Trigonal Sr4Pd2Au from first principles

This crystal was built from Ca4Pd2Au (R-3m) by replacing Ca by Sr.

How was it computed?
VASP relaxed the cell in r2SCAN, with PBE PAW potentials (Sr_sv, Pd, Au), a 520 eV cutoff, Gaussian smearing of 0.1 eV. A copy was also relaxed with PBEsol (VASP) and the machine-learned potential PET-OMAD-S.

Computing times, on virtual CPUs of a shared AMD EPYC server
Method | k-points | One run
r2SCAN (VASP) | 10×10×10 | not given
r2SCAN (GPAW) | 10×10×10 | 40 min on 8 CPUs
PBEsol (VASP) | 10×10×10 | not given
PET-OMAD-S | n/a | under 1 s on 1 CPU
One run is the wall time to compute the 7-atom cell from scratch, at fixed geometry with those k-points, plus any analysis of its bands, orbitals and charges, which differs between methods.

The density of states is a broadened average over interpolated bands, and can be 20% or more from the value at the Fermi level itself.

Where are the atoms?
data_Sr4Pd2Au
_symmetry_space_group_name_H-M 'R-3m'
_symmetry_Int_Tables_number 166
_cell_length_a 5.304
_cell_length_b 5.304
_cell_length_c 26.088
_cell_angle_alpha 90
_cell_angle_beta 90
_cell_angle_gamma 120
loop_
_atom_site_label
_atom_site_fract_x
_atom_site_fract_y
_atom_site_fract_z
Sr1 0 0 0.1249
Sr2 0 0 0.3751
Pd1 0 0 0.2498
Au1 0 0 0

What does the calculation predict?
Property | r2SCAN | PBEsol | PET-OMAD-S
Formation energy (eV/atom) | −0.556 | −0.485 | −0.488
Volume per atom (Å³) | 30.27 | 29.04 | 28.96
Bulk modulus (GPa) | n/a | n/a | 35
Density of states at E_F (states/eV per atom) | 0.53 | 0.57 | n/a

It has no band gap in r2SCAN.

What is known of its stability?
At 0 K, PET-OMAD-S finds no imaginary vibration in a supercell of 28 atoms.